Relaxed structures: NaBH4

The crystal structure of NaBH4 was changed from P42/nmc to F-43m or P-421c. The composition was held, and the atoms and the lattice relaxed within each structure's symmetry.

NaBH4 (P42/nmc), started as P42/nmc, relaxed in PBEsol (VASP):
{"group": "P4_2/nmc", "origin": 2, "cell": {"a": 4.26, "c": 5.797}, "sites": [["B", "2a", 0.25, 0.75, 0.25], ["H", "8g", 0.0133, 0.75, 0.3715], ["Na", "2b", 0.25, 0.75, 0.75]]}

NaBH4 (F-43m), relaxed in PBEsol (VASP):
{"group": "F-43m", "cell": {"a": 5.998}, "sites": [["B", "4b", 0, 0, 0.5], ["H", "16e", 0.1183, 0.1183, 0.6183], ["Na", "4a", 0, 0, 0]]}
